Computed properties of MoHfTaC3 (Imm2)

This crystal was built from VHfTaC3 (Imm2; itself made from TaC by substitution) by replacing V by Mo.

Our DFT code relaxed the cell in r2SCAN, with our DFT code's soft PAW datasets, plane waves to 500 eV, Gaussian smearing of 0.1 eV. A copy was also relaxed with the hybrid HSE06 (our DFT code).

Computing times, on virtual CPUs of a shared AMD EPYC server
Method | k-points | One run
r2SCAN (our DFT code) | 12×12×12 | 2 min on 1 CPU
MS-B86bl (VASP) | 12×12×12 | not given
r2SCAN+SOC (our DFT code) | 12×12×12 | 2.6 min on 2 CPUs
HSE06 (our DFT code) | 10×10×10 | 52 s on 8 CPUs
HSEsol (our DFT code) | 10×10×10 | 64 s on 8 CPUs
PBEsol+DMFT (w2dynamics) | 12×12×12 | not given
One run is the wall time to compute the 6-atom cell from scratch, at fixed geometry with those k-points, plus any analysis of its bands, orbitals and charges, which differs between methods. DMFT's k-points and times are for primitive cells, which can have fewer atoms, and one run covers its bands and all the iterations of its loop.

A machine-learned potential finds that this structure, once disturbed, distorts and gains at least 6 meV per atom. The formation energy's elemental references include diamond-cubic C. The plasma energy is the unscreened one, from the bands' slopes on the Fermi surface, which was sampled on a fine grid of its own, and not on the k-mesh. It is not the plasmon's energy, which is shifted by transitions between bands. Among metals that have been measured, Drude fits to optical data mostly come within 10% of such values for simple and noble metals. They are up to about 40% lower for transition metals and their compounds, and lower still for strongly correlated ones. The mean over directions is a root mean square. Spin-orbit coupling can matter with Hf and Ta: in tests on metals with 5d elements, it lowered the plasma energy by 5% typically and 17% at most. The product ρλ of resistivity and mean free path follows from the Fermi surface alone, which was sampled on a fine grid of its own, and not on the k-mesh. It assumes one mean free path λ for all electrons, and gives neither ρ nor λ by itself. The smaller it is, the less resistivity a thin film's or wire's surfaces add. As a guide to real films it is rough: among metals that have been measured, fits to resistivity against thickness match it for some, and are larger for most, at times tenfold. The mean over directions is a harmonic one. Spin-orbit coupling can matter with Hf and Ta: in tests on W and Pt, it raised ρλ by 10 to 25%. HSE06 tends to make a metal's bands too wide and its moments too large, so a GGA is often nearer to measurement.

The crystal is orthorhombic (Imm2). Its primitive cell in JSON:
{"lattice_angstrom": [[-3.1652, 0.0, 0.0], [0.0, 4.488, 0.0], [1.5826, -2.244, -4.7497]], "species": ["C", "C", "C", "Mo", "Hf", "Ta"], "fractional": [[0.6689, 0.1689, 0.3378], [0.0035, 0.5035, 0.007], [0.3286, 0.8286, 0.6572], [0.3348, 0.3348, 0.6695], [0.9986, 0.9986, 0.9972], [0.6656, 0.6656, 0.3313]]}

Method | Formation energy (eV/atom) | Volume per atom (Å³) | Drude plasma energy (mean over directions), in eV | Resistivity times mean free path, ρλ (mean over directions), in 10⁻¹⁶ Ω m²
r2SCAN | −0.611 | 11.25 | 5.54 | 9.80
HSE06 | −0.555 | 11.12 | n/a | n/a

It has no band gap in r2SCAN. It has none in HSE06 or HSEsol either. Dynamical mean-field theory (PBEsol+DMFT in w2dynamics; U = 3.2 eV and J = 0.53 eV on Mo d) describes the paramagnet at 600 K. Such results depend on U and J. The paramagnet is a Fermi liquid. It has a mass enhancement of 1.1 and no large unscreened d moment.

At 0 K, PBEsol in our DFT code finds no imaginary vibration at the zone centre, though the machine-learned potential PET-OMAD-S finds it unstable, with imaginary vibration in a supercell of 48 atoms (down to 192i cm⁻¹).